Relaxed structures: FeSe

In FeSe, every Se atom was replaced by S or Te. Each began in the structure of FeSe, and the atoms and the lattice relaxed within its symmetry.

FeSe (P63/mmc), spin-polarized, relaxed in PBE+D2 (Quantum ESPRESSO):
{"group": "P6_3/mmc", "cell": {"a": 3.754, "c": 5.008}, "sites": [["Fe", "2a", 0, 0, 0], ["Se", "2c", "1/3", "2/3", 0.25]]}

FeSe (P63/mmc), spin-polarized, relaxed in PBEsol (SIESTA):
{"group": "P6_3/mmc", "cell": {"a": 3.829, "c": 4.976}, "sites": [["Fe", "2a", 0, 0, 0], ["Se", "2c", "1/3", "2/3", 0.25]]}

FeS (P63/mmc), unstable to distortion according to a learned potential, relaxed in PBE+D2 (Quantum ESPRESSO):
{"group": "P6_3/mmc", "cell": {"a": 3.299, "c": 5.058}, "sites": [["Fe", "2a", 0, 0, 0], ["S", "2c", "1/3", "2/3", 0.25]]}

FeS (P63/mmc), held on the lattice of FeSe, spin-polarized, relaxed in PBE (VASP):
{"group": "P6_3/mmc", "cell": {"a": 3.835, "c": 5.026}, "sites": [["Fe", "2a", 0, 0, 0], ["S", "2c", "1/3", "2/3", 0.25]]}

FeS (P63/mmc), held on the lattice of FeSe, spin-polarized, relaxed in PBE+D2 (Quantum ESPRESSO):
{"group": "P6_3/mmc", "cell": {"a": 3.755, "c": 5.009}, "sites": [["Fe", "2a", 0, 0, 0], ["S", "2c", "1/3", "2/3", 0.25]]}

FeS (P63/mmc), held on the lattice of FeSe, spin-polarized, relaxed in PBEsol (SIESTA):
{"group": "P6_3/mmc", "cell": {"a": 3.829, "c": 4.976}, "sites": [["Fe", "2a", 0, 0, 0], ["S", "2c", "1/3", "2/3", 0.25]]}
